Relaxed structures from a DFT study of Ni on Li's site in LiNbO3 (R3c)

They can include metastable forms and reference structures, such as a clean host or a free molecule. Learned potentials proposed many of the starting structures, and made any amorphous part.

A periodic cell (Li37Nb38NiO114, charge +1, atomic moments summing to 1.9 μB), relaxed in r2SCAN:
190
Lattice="7.7065 10.3818 4.6279 12.8441 -1.4831 -4.6279 -5.1376 11.8649 -4.6279" pbc="T T T"
Ni 7.707 10.382 -9.111
O 8.387 8.978 -7.727
O 6.151 10.494 -7.727
O 8.582 11.673 -7.727
Li 5.138 8.899 -6.948
Li 10.279 8.897 -6.946
Li 7.709 13.348 -6.948
Nb 10.287 5.931 -6.229
Nb 2.562 10.372 -6.229
Nb 7.707 10.382 -6.199
Nb 10.271 14.842 -6.229
O 12.162 3.017 -5.36
O 9.281 4.572 -5.36
O 6.814 5.75 -5.362
O 11.954 5.754 -5.356
O 4.456 7.476 -5.367
O 9.59 7.479 -5.373
O 1.574 9.017 -5.357
O 6.718 9.008 -5.369
O 11.849 9.019 -5.367
O -0.9 10.207 -5.358
O 4.25 10.203 -5.371
O 9.39 10.213 -5.367
O 1.888 11.923 -5.36
O 7.012 11.924 -5.369
O 12.165 11.925 -5.364
O 4.141 13.471 -5.364
O 9.279 13.464 -5.372
O 6.815 14.651 -5.365
O 11.95 14.651 -5.358
O 9.591 16.375 -5.358
O 11.857 17.922 -5.36
Li 10.277 2.974 -4.624
Li 2.569 7.414 -4.619
Li 7.709 7.408 -4.619
Li 12.847 7.417 -4.619
Li 0.006 11.861 -4.624
Li 5.131 11.868 -4.619
Li 10.282 11.871 -4.619
Li 7.706 16.316 -4.618
Li 12.839 16.312 -4.624
Nb 10.231 0.034 -3.942
Nb 7.709 4.45 -3.923
Nb 12.85 4.448 -3.919
Nb -0.002 8.895 -3.919
Nb 5.13 8.896 -3.919
Nb 10.283 8.893 -3.919
Nb 2.569 13.346 -3.923
Nb 12.843 13.349 -3.923
Nb -2.517 13.37 -3.942
Nb 7.709 13.357 -3.919
Nb 15.407 17.742 -3.942
Nb 10.274 17.802 -3.919
O 10.961 1.537 -3.052
O 3.561 3.088 -3.051
O 8.701 3.083 -3.051
O 11.17 4.264 -3.05
O 6.13 7.535 -3.053
O 3.456 8.721 -3.051
O 8.6 8.717 -3.056
O 5.82 10.439 -3.055
O 10.961 10.438 -3.053
O 16.097 10.438 -3.051
O -1.579 11.986 -3.052
O 8.701 11.987 -3.055
O 0.889 13.169 -3.052
O 6.03 13.169 -3.053
O 11.17 13.17 -3.05
O 13.531 14.891 -3.051
O 3.463 17.617 -3.052
O 13.738 17.62 -3.054
O 8.594 -0.171 -3.043
O 5.82 1.538 -3.048
O 13.844 3.081 -3.049
O 6.029 4.265 -3.045
O 3.253 5.99 -3.048
O 8.392 5.987 -3.05
O 13.531 5.985 -3.044
O 0.988 7.536 -3.044
O 11.269 7.53 -3.05
O -1.684 8.715 -3.05
O 13.737 8.718 -3.049
O 0.679 10.441 -3.049
O 3.559 11.986 -3.05
O 13.842 11.986 -3.044
O 16.308 13.168 -3.049
O -1.874 14.888 -3.043
O 3.249 14.892 -3.044
O 8.395 14.892 -3.05
O 0.992 16.437 -3.048
O 6.131 16.435 -3.048
O 11.272 16.439 -3.049
O 16.401 16.426 -3.042
O 8.602 17.622 -3.045
O 10.961 19.346 -3.049
Li 7.7 1.489 -2.299
Li 0 5.932 -2.306
Li 5.138 5.933 -2.307
Li 10.277 5.929 -2.308
Li 15.414 5.931 -2.306
Li 2.567 10.382 -2.308
Li 7.707 10.381 -2.313
Li 12.845 10.381 -2.307
Li 0.011 14.834 -2.299
Li 5.139 14.831 -2.307
Li 10.278 14.833 -2.307
Li 15.412 14.821 -2.299
Li 7.708 19.281 -2.306
Nb 0.016 2.981 -1.627
Nb 5.14 2.974 -1.621
Nb 10.275 2.969 -1.608
Nb 2.567 7.415 -1.609
Nb 7.706 7.418 -1.611
Nb 12.846 7.415 -1.609
Nb 17.962 7.422 -1.627
Nb 0.003 11.864 -1.608
Nb 5.14 11.865 -1.61
Nb 10.274 11.863 -1.61
Nb 15.406 11.863 -1.621
Nb 2.575 16.309 -1.621
Nb 7.707 16.316 -1.608
Nb 12.842 16.312 -1.608
Nb 5.142 20.743 -1.627
O 1.829 0.039 -0.739
O 4.132 1.588 -0.748
O 1.686 2.788 -0.744
O 6.805 2.787 -0.732
O 4.454 4.501 -0.732
O 9.589 4.506 -0.736
O 1.573 6.051 -0.734
O 6.71 6.054 -0.736
O 11.852 6.051 -0.736
O 4.242 7.236 -0.731
O 9.382 7.234 -0.736
O 14.523 7.236 -0.733
O 1.884 8.957 -0.736
O 7.023 8.958 -0.743
O 12.164 8.955 -0.733
O 17.294 8.966 -0.747
O 4.143 10.504 -0.737
O 9.282 10.501 -0.742
O 14.427 10.505 -0.731
O 19.603 10.462 -0.739
O 1.677 11.691 -0.734
O 6.815 11.687 -0.741
O 11.952 11.684 -0.735
O 17.109 11.684 -0.746
O 4.457 13.409 -0.736
O 9.595 13.407 -0.737
O 14.736 13.399 -0.734
O 11.854 14.949 -0.735
O 1.579 14.96 -0.734
O 6.713 14.955 -0.732
O 4.239 16.14 -0.73
O 9.383 16.138 -0.734
O 1.879 17.874 -0.749
O 7.023 17.859 -0.734
O 4.14 19.393 -0.746
O 1.688 20.645 -0.737
Li 2.569 4.457 0.007
Li 7.703 4.451 0.005
Li 5.139 8.901 -0.001
Li 10.275 8.899 -0.001
Li 15.408 8.896 0.007
Li 7.708 13.348 -0.001
Li 12.846 13.344 0.005
Li 2.573 13.352 0.005
Li 5.145 17.794 0.007
Nb 5.139 5.938 0.704
Nb 10.277 5.927 0.697
Nb 2.565 10.383 0.697
Nb 7.707 10.382 0.697
Nb 12.839 10.38 0.704
Nb 5.142 14.827 0.704
Nb 10.279 14.834 0.697
O 3.463 5.75 1.583
O 5.824 7.475 1.586
O 10.961 7.471 1.579
O 3.56 9.018 1.578
O 8.7 9.016 1.568
O 13.839 9.022 1.584
O 6.027 10.202 1.567
O 11.165 10.203 1.585
O 8.393 11.925 1.568
O 6.131 13.466 1.586
O 8.6 14.653 1.578
O 5.819 16.371 1.584
Li 7.718 7.42 2.29
Li 5.14 11.852 2.294
Li 10.267 11.87 2.295

A periodic cell (Li37Nb38NiO114, charge +3), relaxed in r2SCAN:
190
Lattice="7.7065 10.3818 4.6279 12.8441 -1.4831 -4.6279 -5.1376 11.8649 -4.6279" pbc="T T T"
Ni 7.706 10.382 -9.027
O 8.348 9.068 -7.857
O 6.248 10.484 -7.857
O 8.523 11.595 -7.857
Li 5.137 8.883 -6.982
Li 10.291 8.906 -6.98
Li 7.694 13.357 -6.981
Nb 10.298 5.949 -6.242
Nb 2.571 10.355 -6.241
Nb 7.706 10.383 -6.182
Nb 10.25 14.843 -6.241
O 12.164 2.979 -5.366
O 9.273 4.589 -5.383
O 6.807 5.743 -5.38
O 11.953 5.748 -5.363
O 4.454 7.475 -5.386
O 9.582 7.502 -5.412
O 1.568 9.022 -5.363
O 6.726 8.995 -5.409
O 11.85 9.019 -5.387
O -0.934 10.225 -5.366
O 4.274 10.2 -5.412
O 9.398 10.228 -5.409
O 1.905 11.923 -5.384
O 6.995 11.925 -5.41
O 12.175 11.924 -5.381
O 9.263 13.447 -5.412
O 4.137 13.481 -5.381
O 11.94 14.637 -5.383
O 6.815 14.654 -5.386
O 9.597 16.378 -5.363
O 11.889 17.945 -5.366
Li 10.279 3.01 -4.655
Li 0.035 11.842 -4.655
Li 12.805 16.297 -4.655
Li 2.566 7.413 -4.631
Li 7.709 7.401 -4.637
Li 12.849 7.416 -4.631
Li 5.123 11.871 -4.637
Li 10.288 11.876 -4.637
Li 7.704 16.32 -4.631
Nb 10.205 0.11 -4.029
Nb -2.439 13.354 -4.029
Nb 15.353 17.682 -4.029
Nb 12.853 4.448 -3.925
Nb 7.727 4.455 -3.947
Nb -0.007 8.892 -3.925
Nb 5.119 8.894 -3.934
Nb 10.288 8.887 -3.934
Nb 2.563 13.327 -3.947
Nb 7.71 13.366 -3.934
Nb 12.828 13.364 -3.947
Nb 10.272 17.807 -3.925
O 8.649 -0.179 -3.053
O 5.816 1.536 -3.06
O 10.972 1.538 -3.078
O 3.561 3.094 -3.07
O 8.704 3.079 -3.08
O 13.848 3.072 -3.069
O 6.026 4.262 -3.053
O 11.166 4.263 -3.071
O 3.247 5.991 -3.058
O 8.39 5.987 -3.067
O 6.131 7.539 -3.076
O 11.274 7.531 -3.061
O -1.696 8.719 -3.069
O 3.453 8.718 -3.061
O 8.6 8.718 -3.082
O 13.738 8.715 -3.058
O 0.677 10.445 -3.071
O 5.818 10.44 -3.081
O 10.957 10.439 -3.076
O 16.091 10.436 -3.07
O -1.585 11.977 -3.078
O 3.558 11.988 -3.067
O 8.7 11.989 -3.082
O 13.847 11.988 -3.053
O 0.883 13.17 -3.08
O 6.031 13.168 -3.076
O 11.17 13.172 -3.067
O 16.312 13.168 -3.061
O -1.912 14.847 -3.052
O 3.246 14.897 -3.053
O 8.392 14.898 -3.06
O 13.533 14.897 -3.079
O 0.99 16.443 -3.06
O 6.134 16.44 -3.058
O 11.276 16.439 -3.071
O 16.382 16.48 -3.053
O 3.466 17.617 -3.07
O 13.733 17.632 -3.078
O 10.967 19.356 -3.069
O 13.531 5.979 -3.049
O 0.981 7.539 -3.049
O 8.606 17.628 -3.049
Li 7.701 1.486 -2.311
Li -0.005 5.931 -2.322
Li 5.139 5.947 -2.321
Li 10.279 5.934 -2.326
Li 15.418 5.93 -2.322
Li 2.569 10.379 -2.326
Li 7.707 10.382 -2.338
Li 12.832 10.376 -2.321
Li 0.005 14.835 -2.311
Li 5.149 14.824 -2.321
Li 10.273 14.834 -2.327
Li 15.413 14.826 -2.311
Li 7.707 19.287 -2.322
Nb 0.042 2.981 -1.66
Nb 5.16 3.012 -1.664
Nb 17.949 7.445 -1.659
Nb 15.363 11.862 -1.664
Nb 2.597 16.272 -1.664
Nb 5.129 20.721 -1.659
Nb 10.276 2.974 -1.624
Nb 2.565 7.409 -1.614
Nb 7.705 7.424 -1.629
Nb 12.852 7.416 -1.614
Nb 0.006 11.861 -1.623
Nb 5.145 11.862 -1.629
Nb 10.269 11.86 -1.63
Nb 7.702 16.322 -1.614
Nb 12.837 16.311 -1.623
O 4.105 1.554 -0.791
O 1.694 2.783 -0.775
O 1.561 6.048 -0.75
O 9.38 7.234 -0.75
O 14.533 7.228 -0.75
O 7.022 8.962 -0.763
O 17.295 8.976 -0.777
O 4.142 10.508 -0.751
O 9.279 10.5 -0.763
O 6.819 11.687 -0.763
O 17.152 11.68 -0.791
O 9.597 13.407 -0.751
O 1.861 17.914 -0.791
O 7.025 17.872 -0.75
O 4.131 19.389 -0.776
O 1.669 0.004 -0.698
O 6.792 2.785 -0.746
O 4.449 4.488 -0.731
O 9.588 4.512 -0.746
O 6.7 6.065 -0.749
O 11.852 6.057 -0.74
O 4.238 7.235 -0.729
O 1.887 8.955 -0.741
O 12.167 8.954 -0.73
O 19.713 10.343 -0.698
O 14.44 10.509 -0.731
O 1.681 11.69 -0.746
O 11.949 11.671 -0.749
O 4.471 13.413 -0.749
O 14.744 13.39 -0.747
O 11.85 14.947 -0.746
O 1.583 14.973 -0.747
O 6.714 14.96 -0.729
O 9.38 16.137 -0.74
O 4.23 16.151 -0.73
O 1.737 20.8 -0.698
Li 2.56 4.468 -0.006
Li 7.695 4.461 -0.021
Li 5.144 8.91 -0.028
Li 10.264 8.9 -0.028
Li 15.403 8.883 -0.006
Li 7.712 13.339 -0.029
Li 12.841 13.334 -0.022
Li 2.584 13.354 -0.022
Li 5.157 17.798 -0.006
Nb 5.145 5.949 0.704
Nb 10.276 5.921 0.675
Nb 2.557 10.387 0.675
Nb 7.706 10.382 0.674
Nb 12.825 10.38 0.704
Nb 5.148 14.816 0.704
Nb 10.285 14.839 0.674
O 8.698 9.013 1.538
O 6.024 10.208 1.538
O 8.397 11.925 1.538
O 3.465 5.736 1.575
O 5.841 7.483 1.602
O 10.944 7.481 1.585
O 3.575 9.03 1.585
O 13.851 9.034 1.575
O 11.15 10.217 1.602
O 6.128 13.447 1.602
O 8.6 14.636 1.585
O 5.803 16.378 1.575
Li 7.747 7.41 2.202
Li 5.112 11.833 2.204
Li 10.262 11.904 2.202

A periodic cell (Li37Nb38NiO114, charge -1), relaxed in r2SCAN:
190
Lattice="7.7065 10.3818 4.6279 12.8441 -1.4831 -4.6279 -5.1376 11.8649 -4.6279" pbc="T T T"
O 8.413 8.959 -7.601
O 6.053 10.492 -7.55
O 8.593 11.773 -7.49
Li 5.117 8.874 -6.895
Li 10.289 8.924 -6.933
Li 7.677 13.386 -6.861
Nb 10.263 5.935 -6.241
Nb 2.562 10.383 -6.224
Nb 7.695 10.402 -6.219
Nb 10.287 14.788 -6.245
O 9.277 4.56 -5.374
O 11.942 5.733 -5.372
O 6.827 5.77 -5.363
O 4.462 7.476 -5.358
O 1.572 9.001 -5.357
O 11.829 9.023 -5.372
O -0.864 10.196 -5.37
O 12.148 11.934 -5.357
O 4.14 13.46 -5.353
O 6.803 14.646 -5.35
O 11.973 14.655 -5.368
O 9.62 16.368 -5.367
O 12.218 2.967 -5.316
O 9.591 7.462 -5.338
O 6.711 9.017 -5.313
O 4.222 10.201 -5.331
O 9.365 10.198 -5.313
O 1.868 11.911 -5.338
O 6.993 11.917 -5.287
O 9.278 13.484 -5.311
O 11.882 17.916 -5.346
Li 10.3 2.939 -4.635
Li 2.586 7.419 -4.612
Li 7.707 7.422 -4.611
Li 12.833 7.401 -4.626
Li -0.036 11.884 -4.598
Li 5.118 11.86 -4.592
Li 10.264 11.863 -4.618
Li 7.736 16.298 -4.63
Li 12.865 16.316 -4.616
Nb -2.706 13.355 -3.974
Nb 10.255 -0.047 -3.875
Nb 7.705 4.45 -3.922
Nb 12.833 4.411 -3.937
Nb 0.013 8.882 -3.911
Nb 5.152 8.895 -3.909
Nb 10.269 8.905 -3.916
Nb 7.69 13.34 -3.893
Nb 2.564 13.356 -3.913
Nb 12.839 13.357 -3.922
Nb 10.277 17.779 -3.931
Nb 15.425 17.869 -3.918
O 3.599 3.083 -3.069
O 13.511 5.982 -3.058
O 13.729 8.716 -3.051
O -1.6 12.033 -3.066
O 13.818 11.987 -3.056
O 16.407 16.467 -3.062
O 13.748 17.637 -3.051
O 8.541 -0.175 -3.038
O 5.828 1.531 -3.043
O 10.942 1.519 -3.018
O 8.689 3.088 -3.036
O 13.825 3.098 -3.003
O 6.04 4.284 -3.047
O 11.153 4.258 -3.048
O 3.269 5.986 -3.037
O 8.392 5.994 -3.042
O 0.994 7.52 -3.035
O 6.124 7.528 -3.019
O 11.263 7.531 -3.047
O -1.673 8.722 -3.047
O 3.457 8.714 -3.046
O 8.597 8.723 -3.029
O 0.67 10.438 -3.049
O 5.815 10.44 -3.023
O 10.966 10.444 -3.039
O 16.084 10.45 -3.044
O 3.56 11.99 -3.039
O 8.689 11.986 -3.023
O 0.891 13.184 -3.037
O 6.014 13.19 -3.01
O 11.162 13.18 -3.045
O 16.304 13.17 -3.029
O -1.926 14.894 -3.046
O 3.252 14.894 -3.039
O 8.387 14.891 -3.029
O 13.538 14.899 -3.049
O 1 16.437 -3.04
O 6.122 16.42 -3.035
O 11.278 16.43 -3.043
O 3.47 17.623 -3.041
O 8.601 17.599 -3.046
O 10.945 19.322 -3.035
Li 7.694 1.484 -2.298
Li -0.003 5.895 -2.282
Li 5.148 5.923 -2.288
Li 10.278 5.925 -2.325
Li 15.404 5.92 -2.314
Li 2.556 10.388 -2.302
Li 7.706 10.383 -2.288
Li 12.844 10.372 -2.309
Li -0.033 14.831 -2.335
Li 5.122 14.833 -2.273
Li 10.28 14.833 -2.301
Li 15.418 14.851 -2.32
Li 7.749 19.247 -2.31
Nb 5.21 20.677 -1.675
Nb 0.087 2.888 -1.61
Nb 10.27 2.946 -1.616
Nb 5.138 2.958 -1.593
Nb 2.583 7.418 -1.599
Nb 7.716 7.415 -1.599
Nb 12.845 7.39 -1.621
Nb 17.985 7.426 -1.594
Nb -0.042 11.881 -1.629
Nb 5.132 11.867 -1.593
Nb 10.283 11.868 -1.603
Nb 15.397 11.883 -1.599
Nb 2.565 16.326 -1.587
Nb 7.713 16.306 -1.597
Nb 12.858 16.318 -1.61
O 1.976 0.041 -0.8
O 1.827 2.914 -0.764
O 14.398 10.488 -0.751
O 19.33 10.557 -0.775
O 4.176 1.611 -0.723
O 6.835 2.785 -0.738
O 4.489 4.524 -0.73
O 9.581 4.501 -0.728
O 11.854 6.029 -0.735
O 1.595 6.062 -0.715
O 6.735 6.055 -0.715
O 4.261 7.248 -0.724
O 9.395 7.235 -0.731
O 14.523 7.224 -0.738
O 12.165 8.939 -0.745
O 17.26 8.934 -0.695
O 1.885 8.954 -0.729
O 7.035 8.963 -0.718
O 4.134 10.503 -0.727
O 9.285 10.504 -0.74
O 1.645 11.681 -0.74
O 6.807 11.682 -0.725
O 11.953 11.695 -0.726
O 17.012 11.709 -0.673
O 4.444 13.406 -0.711
O 9.606 13.42 -0.737
O 14.694 13.423 -0.732
O 6.716 14.947 -0.722
O 1.584 14.954 -0.72
O 11.864 14.962 -0.733
O 4.245 16.136 -0.724
O 9.387 16.141 -0.717
O 1.892 17.879 -0.737
O 7.016 17.85 -0.732
O 4.149 19.411 -0.738
O 1.709 20.662 -0.738
Li 7.696 4.439 0.019
Li 2.626 4.483 0.03
Li 5.138 8.911 0.023
Li 10.288 8.903 -0.028
Li 15.391 8.886 0.016
Li 2.551 13.341 0.011
Li 7.72 13.346 0.014
Li 12.837 13.356 0.025
Li 5.124 17.791 0.024
Nb 5.149 5.942 0.718
Nb 10.27 5.884 0.684
Nb 2.556 10.392 0.705
Nb 7.715 10.374 0.72
Nb 12.872 10.371 0.692
Nb 5.147 14.815 0.725
Nb 10.287 14.831 0.714
O 11.177 10.183 1.542
O 8.461 11.966 1.485
O 3.473 5.759 1.578
O 10.993 7.443 1.567
O 5.834 7.487 1.593
O 3.564 9.036 1.59
O 8.719 8.999 1.55
O 13.825 8.994 1.582
O 6.029 10.226 1.584
O 6.16 13.477 1.588
O 8.62 14.645 1.595
O 5.82 16.369 1.583
Li 7.714 7.416 2.322
Li 10.364 11.846 2.254
Li 5.114 11.9 2.332
Ni 7.919 10.907 3.965

A periodic cell (Li37Nb38NiO114, atomic moments summing to 1 μB), relaxed in r2SCAN:
190
Lattice="7.7065 10.3818 4.6279 12.8441 -1.4831 -4.6279 -5.1376 11.8649 -4.6279" pbc="T T T"
Ni 7.7 10.386 -9.11
O 8.396 8.95 -7.691
O 6.14 10.484 -7.711
O 8.588 11.661 -7.707
Li 5.144 8.895 -6.945
Li 10.284 8.898 -6.942
Li 7.716 13.337 -6.949
Nb 10.289 5.928 -6.233
Nb 2.572 10.378 -6.233
Nb 7.723 10.386 -6.208
Nb 10.277 14.841 -6.229
O 12.164 3.037 -5.355
O 9.288 4.569 -5.36
O 6.823 5.755 -5.364
O 11.956 5.764 -5.352
O 4.459 7.475 -5.362
O 9.593 7.476 -5.369
O 1.581 9.018 -5.359
O 6.726 9.014 -5.365
O 11.851 9.011 -5.355
O -0.895 10.205 -5.363
O 4.254 10.206 -5.369
O 9.394 10.218 -5.355
O 1.886 11.921 -5.36
O 7.017 11.923 -5.363
O 12.161 11.928 -5.361
O 4.148 13.47 -5.366
O 9.285 13.467 -5.367
O 6.82 14.653 -5.366
O 11.953 14.662 -5.35
O 9.591 16.377 -5.355
O 11.859 17.922 -5.356
Li 10.283 2.973 -4.623
Li 2.573 7.414 -4.62
Li 7.713 7.412 -4.619
Li 12.849 7.415 -4.613
Li 0.006 11.859 -4.617
Li 5.135 11.868 -4.619
Li 10.285 11.874 -4.613
Li 7.708 16.318 -4.615
Li 12.842 16.317 -4.62
Nb -2.516 13.391 -3.953
Nb 10.249 0.019 -3.944
Nb 7.713 4.45 -3.924
Nb 12.846 4.442 -3.921
Nb 0.002 8.896 -3.921
Nb 5.134 8.896 -3.926
Nb 10.288 8.889 -3.922
Nb 12.845 13.348 -3.924
Nb 2.563 13.353 -3.927
Nb 7.711 13.355 -3.922
Nb 10.283 17.803 -3.924
Nb 15.415 17.757 -3.938
O 5.826 1.536 -3.05
O 10.965 1.536 -3.054
O 8.703 3.083 -3.052
O 6.132 7.536 -3.052
O -1.681 8.715 -3.053
O 8.603 8.716 -3.052
O 0.685 10.438 -3.053
O 5.823 10.441 -3.052
O 16.1 10.442 -3.051
O 3.561 11.99 -3.054
O 8.701 11.987 -3.052
O 6.033 13.176 -3.053
O 13.735 17.619 -3.059
O 8.599 -0.168 -3.046
O 3.569 3.083 -3.047
O 13.842 3.087 -3.04
O 6.034 4.274 -3.048
O 11.167 4.272 -3.046
O 3.261 5.999 -3.049
O 8.396 5.988 -3.049
O 13.528 5.99 -3.041
O 0.99 7.532 -3.047
O 11.265 7.525 -3.04
O 3.46 8.73 -3.047
O 13.732 8.723 -3.046
O 10.963 10.435 -3.047
O -1.576 11.979 -3.043
O 13.838 11.985 -3.044
O 0.892 13.177 -3.048
O 11.169 13.171 -3.049
O 16.299 13.169 -3.049
O -1.863 14.901 -3.035
O 3.252 14.895 -3.043
O 8.397 14.892 -3.048
O 13.534 14.887 -3.044
O 0.993 16.439 -3.049
O 6.13 16.431 -3.048
O 11.273 16.437 -3.046
O 16.401 16.423 -3.046
O 3.459 17.622 -3.05
O 8.609 17.621 -3.038
O 10.964 19.348 -3.048
Li 7.703 1.488 -2.299
Li 0.005 5.931 -2.306
Li 5.141 5.937 -2.307
Li 10.276 5.928 -2.302
Li 15.412 5.938 -2.308
Li 2.567 10.388 -2.307
Li 7.708 10.38 -2.311
Li 12.845 10.383 -2.305
Li 0.014 14.839 -2.292
Li 5.14 14.831 -2.306
Li 10.282 14.834 -2.303
Li 15.416 14.82 -2.3
Li 7.713 19.279 -2.307
Nb -0.003 2.99 -1.638
Nb 5.136 2.973 -1.628
Nb 10.28 2.964 -1.611
Nb 2.569 7.417 -1.61
Nb 7.706 7.421 -1.613
Nb 12.848 7.412 -1.611
Nb 17.963 7.421 -1.631
Nb -0.02 11.866 -1.621
Nb 5.14 11.863 -1.615
Nb 10.276 11.863 -1.609
Nb 15.415 11.869 -1.62
Nb 2.573 16.314 -1.62
Nb 7.706 16.32 -1.614
Nb 12.852 16.317 -1.615
Nb 5.144 20.745 -1.623
O 1.832 0.028 -0.736
O 4.148 1.589 -0.736
O 1.664 2.762 -0.701
O 6.815 2.785 -0.737
O 4.451 4.501 -0.729
O 9.59 4.502 -0.732
O 1.58 6.057 -0.728
O 6.713 6.054 -0.738
O 11.852 6.051 -0.729
O 4.247 7.24 -0.734
O 9.383 7.235 -0.736
O 14.522 7.238 -0.727
O 1.882 8.958 -0.736
O 7.02 8.959 -0.743
O 12.162 8.954 -0.731
O 17.291 8.967 -0.74
O 4.143 10.508 -0.739
O 9.282 10.5 -0.741
O 14.425 10.508 -0.733
O 19.584 10.462 -0.746
O 1.668 11.685 -0.738
O 6.817 11.69 -0.742
O 11.953 11.685 -0.735
O 17.106 11.687 -0.742
O 4.456 13.409 -0.738
O 9.597 13.405 -0.735
O 14.732 13.403 -0.734
O 1.575 14.959 -0.736
O 6.715 14.955 -0.728
O 11.858 14.952 -0.737
O 4.242 16.146 -0.732
O 9.377 16.133 -0.723
O 1.88 17.868 -0.743
O 7.022 17.861 -0.737
O 4.142 19.388 -0.747
O 1.686 20.632 -0.746
Li 2.56 4.451 0.004
Li 7.701 4.451 0.002
Li 5.136 8.906 -0.002
Li 10.273 8.898 -0.002
Li 15.411 8.9 0.005
Li 12.846 13.346 0.002
Li 2.567 13.351 -0.001
Li 7.712 13.351 0.004
Li 5.151 17.793 0.008
Nb 5.135 5.935 0.701
Nb 10.275 5.926 0.696
Nb 2.557 10.395 0.693
Nb 7.707 10.384 0.704
Nb 12.846 10.379 0.703
Nb 5.139 14.829 0.695
Nb 10.29 14.842 0.694
O 3.461 5.758 1.584
O 5.823 7.473 1.582
O 10.962 7.467 1.579
O 3.557 9.025 1.572
O 8.7 9.014 1.567
O 13.84 9.019 1.58
O 6.025 10.205 1.562
O 11.167 10.205 1.589
O 8.395 11.923 1.57
O 6.125 13.467 1.587
O 8.623 14.645 1.599
O 5.822 16.368 1.587
Li 7.711 7.419 2.294
Li 5.147 11.858 2.312
Li 10.267 11.873 2.315
